SrSnS3 (Cmcm)

The starting structure is a calculated one from the Alexandria database (agm002182512).

How was it computed?
Our DFT code relaxed the cell in r2SCAN, with our DFT code's soft PAW datasets, plane waves to 500 eV, Gaussian smearing of 0.02 eV. A copy was also relaxed with the hybrid HSE06 (our DFT code), PBEsol (our DFT code) and the hybrid HSE12+SOC (our DFT code).

Computing times, on virtual CPUs of a shared AMD EPYC server
Method | k-points | One run
r2SCAN (our DFT code) | 7×7×3 | 79 s on 1 CPU
PBEsol (our DFT code) | 7×7×3 | 40 s on 1 CPU
r2SCAN+SOC (our DFT code) | 7×7×3 | 54 s on 2 CPUs
HLE17 (VASP) | 7×7×3 | not given
HSE06 (our DFT code) | 4×4×2 | 73 s on 1 CPU
HSE12+SOC (our DFT code) | 4×4×2 | 2.2 min on 4 CPUs
One run is the wall time to compute the 10-atom cell from scratch, at fixed geometry with those k-points, plus any analysis of its bands, orbitals and charges, which differs between methods. Semilocal runs correct the energies, forces and stresses of HSE06 (our DFT code) and HSE12+SOC (our DFT code) for a coarse k-mesh, and a single run's time leaves them out.

The formation energy's elemental references include the S8 molecule. HSE12 is a refit of the screened hybrid HSE06, with more exact exchange. The HSE06 k-mesh is coarse, which can put its gap about 0.05 eV off.

Where are the atoms?
The crystal is orthorhombic (Cmcm). Its primitive cell in POSCAR format:
SrSnS3
1.0
1.9109 -6.3463 0
1.9109 6.3463 0
0 0 9.5294
S Sr Sn
6 2 2
Direct
0.0712 0.9288 0.25
0.9288 0.0712 0.75
0.636 0.364 0.5444
0.364 0.636 0.4556
0.364 0.636 0.0444
0.636 0.364 0.9556
0.7479 0.2521 0.25
0.2521 0.7479 0.75
0 0 0
0 0 0.5

Sr has 8 S at 2.95 to 3.14 Å; Sn has 6 S at 2.55 to 2.61 Å.

What does the calculation predict?
Property | r2SCAN | HSE06 | PBEsol | HSE12+SOC
Band gap (eV) | 0.60 | 1.15 | 0.20 | 1.48
Formation energy (eV/atom) | −1.267 | −1.141 | −1.125 | n/a
Volume per atom (Å³) | 23.11 | 22.95 | 22.44 | 22.81
Bulk modulus (GPa) | 63 | n/a | 62 | n/a
Harmonic-mean electron mass (m_e) | 0.177 | 0.186 | n/a | 0.198
Harmonic-mean hole mass (m_e) | 0.61 | 0.62 | n/a | 0.62

In r2SCAN the gap is direct; the valence edge is mainly S p; the conduction edge is mainly S p and Sn s.

What is known of its stability?
At 0 K, PBEsol finds no imaginary vibration at the zone centre.